Relaxed structures: CsNa2P

In CsNa2P, every Cs atom was replaced by K or Rb. Each began in the structure of CsNa2P, and the atoms and the lattice relaxed within its symmetry.

KNa2P (R3m), relaxed in HSE06 (VASP):
{"group": "R3m", "cell": {"a": 4.934, "c": 17.244}, "sites": [["K", "3a", 0, 0, 0.9998], ["Na", "3a", 0, 0, 0.5346], ["Na", "3a", 0, 0, 0.8134], ["P", "3a", 0, 0, 0.1959]]}

KNa2P (R3m), relaxed in PBEsol (VASP):
{"group": "R3m", "cell": {"a": 4.919, "c": 16.986}, "sites": [["K", "3a", 0, 0, 0.9999], ["Na", "3a", 0, 0, 0.5359], ["Na", "3a", 0, 0, 0.8106], ["P", "3a", 0, 0, 0.1973]]}

RbNa2P (R3m), relaxed in PBEsol (VASP):
{"group": "R3m", "cell": {"a": 4.943, "c": 18.042}, "sites": [["Na", "3a", 0, 0, 0.1844], ["Na", "3a", 0, 0, 0.4666], ["P", "3a", 0, 0, 0.8051], ["Rb", "3a", 0, 0, 0.0002]]}

RbNa2P (R3m), relaxed in r2SCAN (VASP):
{"group": "R3m", "cell": {"a": 4.954, "c": 18.332}, "sites": [["Na", "3a", 0, 0, 0.182], ["Na", "3a", 0, 0, 0.4676], ["P", "3a", 0, 0, 0.8061], ["Rb", "3a", 0, 0, 0.0006]]}

RbNa2P (R3m), held on the lattice of CsNa2P, relaxed in HSE06 (VASP):
{"group": "R3m", "cell": {"a": 4.986, "c": 19.45}, "sites": [["Na", "3a", 0, 0, 0.5308], ["Na", "3a", 0, 0, 0.8219], ["P", "3a", 0, 0, 0.1918], ["Rb", "3a", 0, 0, 0.9992]]}

RbNa2P (R3m), held on the lattice of CsNa2P, relaxed in PBEsol (VASP):
{"group": "R3m", "cell": {"a": 4.961, "c": 19.089}, "sites": [["Na", "3a", 0, 0, 0.1812], ["Na", "3a", 0, 0, 0.4673], ["P", "3a", 0, 0, 0.8072], ["Rb", "3a", 0, 0, 0.0006]]}

RbNa2P (R3m), held on the lattice of CsNa2P, relaxed in r2SCAN (VASP):
{"group": "R3m", "cell": {"a": 4.979, "c": 19.527}, "sites": [["Na", "3a", 0, 0, 0.5311], ["Na", "3a", 0, 0, 0.8219], ["P", "3a", 0, 0, 0.192], ["Rb", "3a", 0, 0, 0.9987]]}
